Computed properties of Y2In3Ga3N8 (P3m1)

This crystal was built from Sc2In3Ga3N8 (P3m1; itself made from InN by substitution) by replacing Sc by Y.

How was it computed?
r2SCAN: meta-GGA DFT (our DFT code), gave the structure
HSE06: hybrid DFT (our DFT code), at the r2SCAN geometry

Computing times, on virtual CPUs of a shared AMD EPYC server
Method | k-points | One run
r2SCAN (our DFT code) | 9×9×1 | 52 s on 1 CPU
SCAN (GPAW) | 9×9×1 | not given
TASK (VASP) | 9×9×1 | not given
HSE06 (our DFT code) | 5×5×1 | 88 s on 1 CPU
DSH (VASP) | 5×5×1 | not given
One run is the wall time to compute the 16-atom cell from scratch, at fixed geometry with those k-points, plus any analysis of its bands, orbitals and charges, which differs between methods. One run of DSH (VASP) leaves out the run for its permittivity.

For the thermal conductivity, force constants were fitted to randomly displaced supercells, with k-meshes of their own, for the phonons' Boltzmann equation with three-phonon, four-phonon and isotope scattering. The crystal is perfect, ordered and at its 0 K volume, and conduction and scattering by electrons are left out. With r2SCAN or PBEsol, half of about 90 measured crystals came within a fifth and nine in ten within a factor of 2, not counting the softest and most anharmonic, for which no value is given. A random alloy can conduct several times less than an ordered one, and tens of times less if its masses differ widely. A learned potential lacks long-range dipole forces, and is typically 10 to 25% from DFT.

Where are the atoms?
The crystal is trigonal (P3m1). Its primitive cell in extended XYZ format, in Å:
16
Lattice="3.4644 0 0 -1.7322 3.0003 0 0 0 22.511" pbc="T T T"
N 0 0 4.937
N 1.732 1 2.462
N 0 0 10.769
N 1.732 1 7.832
N 0 0 15.71
N 1.732 1 13.261
N 0 0 22.002
N 1.732 1 18.82
Y 0 0 19.715
Y 1.732 1 16.532
Ga 0 0 3.006
Ga 0 0 13.795
Ga 1.732 1 11.317
In 1.732 1 0.277
In 0 0 8.582
In 1.732 1 5.668

What does the calculation predict?
Method | Band gap (eV) | Formation energy (eV/atom) | Volume per atom (Å³) | Mean lattice thermal conductivity at 300 K (W/(m K))
r2SCAN | 0.90 | −0.591 | 14.62 | 23.6
HSE06 | 1.56 | n/a | n/a | n/a

In r2SCAN the gap is direct; the valence edge is mainly N p. The tight-binding model GFN1-xTB has no result, as it failed a test of convergence.

What is known of its stability?
At 0 K, r2SCAN finds no imaginary vibration at the zone centre.